Crystal record: Eu2AlTaO6 (Fm-3m)

The starting structure is Materials Project mp-1205947.

VASP relaxed the atoms and the lattice in PBE+U, with PBE PAW potentials (O, Al, Eu, Ta_pv), a 520 eV cutoff, Gaussian smearing of 0.05 eV, U = 6 eV on Eu f and 5×5×5 k-points along the computed cell's own vectors. The spins are collinear and spin–orbit coupling is left out, so no moment has an orbital part. An atom's moment is the part within a sphere round it, so the atoms' moments needn't add up to the cell's. In a test, a search of spin orders like the one below ended with antiparallel spins for three in four known antiferromagnets, and with parallel ones for seven in eight ferromagnets.

Computing times, on virtual CPUs of a shared server
Method | k-points | Work | Runs | Total CPU time
PBE+U (VASP) | 5×5×5 | 1 cell of 10 atoms, relaxed | 5 | 81 min
A total includes any relaxation, mostly from another method's geometry, and further runs for band edges, spin states, other properties or references, whose cells and meshes can differ.

The PBE+U formation energy is against the pure elements, each relaxed by the same method. It includes the fitted corrections of Wang et al. (2021) that the Materials Project uses: −0.687 eV for each O. In a test on known compounds, such values lay typically 0.05 eV per atom from measured enthalpies, and over 0.18 in one case of ten. It doesn't show whether the crystal is stable against other compounds.

Net spin moment of the 10-atom cell: PBE+U gives 14.00 μB
Formation energy: PBE+U gives −3.461 eV/atom
Volume: PBE+U gives 12.14 Å³ per atom

In PBE+U the state given has parallel spins, and a gap at the computed k-points. Its spins started with sizes of 7 μB on Eu. The crystal was first relaxed from a start with parallel spins, and two other patterns of signs were then tried at that geometry. The first state is the one given. The nearest other had antiparallel spins that cancel, and lay 2 meV per atom of Eu above it. So small a difference leaves the true order open. The relaxation kept the symmetry of the atoms and their starting spins. Any distortions of under 0.02 Å were then averaged out.

The crystal is cubic (Fm-3m). Its 10-atom cell in POSCAR format:
Eu2AlTaO6
1.0
0 3.9299 3.9299
3.9299 0 3.9299
3.9299 3.9299 0
O Al Eu Ta
6 1 2 1
Direct
0.7544 0.2456 0.2456
0.2456 0.7544 0.7544
0.2456 0.7544 0.2456
0.7544 0.2456 0.7544
0.2456 0.2456 0.7544
0.7544 0.7544 0.2456
0 0 0
0.25 0.25 0.25
0.75 0.75 0.75
0.5 0.5 0.5

Spin moments in μB, in the same order of atoms:
PBE+U: −0.02 −0.02 −0.02 −0.02 −0.02 −0.02 0.00 6.73 6.73 0.02